Relaxed structures: Mg2Y3Al

Superlattices of Mg2Y3Al and Mg2Y3Zn were built with (11-20) interfaces. Each has n planes of Al and then n of Zn, and n was varied. Indices refer to the conventional cell of the ordered crystal (P-3m1). On the cubic axes of the simpler crystal in which Mg and Al aren't told apart, (11-20) is of the type {110}. Each stands free: its atoms and lattice relaxed, so the two kinds of layer share one in-plane lattice. The two pure crystals are given unstrained, in the same structure.

Mg4Y6AlZn (P2/m), 1 + 1 superlattice, relaxed in PBEsol (VASP):
{"group": "P2/m", "cell": {"a": 6.377, "b": 5.196, "c": 9.01, "beta": 90.08}, "sites": [["Al", "1h", 0.5, 0.5, 0.5], ["Mg", "2m", 0.1564, 0, 0.3353], ["Mg", "2n", 0.1535, 0.5, 0.832], ["Y", "1a", 0, 0, 0], ["Y", "1f", 0, 0.5, 0.5], ["Y", "2m", 0.3445, 0, 0.669], ["Y", "2n", 0.3448, 0.5, 0.1646], ["Zn", "1d", 0.5, 0, 0]]}

Mg4Y6AlZn (P2/c), 2 + 2 superlattice, relaxed in PBEsol (VASP):
{"group": "P2/c", "cell": {"a": 6.376, "b": 10.4, "c": 9.009, "beta": 90.05}, "sites": [["Al", "2f", 0.5, 0.3745, 0.75], ["Mg", "4g", 0.1533, 0.1266, 0.5855], ["Mg", "4g", 0.1567, 0.3758, 0.0811], ["Y", "2e", 0, 0.1256, 0.25], ["Y", "2e", 0, 0.3764, 0.75], ["Y", "4g", 0.344, 0.3734, 0.4153], ["Y", "4g", 0.3451, 0.1231, 0.9179], ["Zn", "2f", 0.5, 0.1253, 0.25]]}

Mg2Y3Zn (P-3m1), relaxed in PBEsol (VASP):
{"group": "P-3m1", "cell": {"a": 5.189, "c": 6.367}, "sites": [["Mg", "2d", "1/3", "2/3", 0.8477], ["Y", "1a", 0, 0, 0], ["Y", "2d", "1/3", "2/3", 0.348], ["Zn", "1b", 0, 0, 0.5]]}
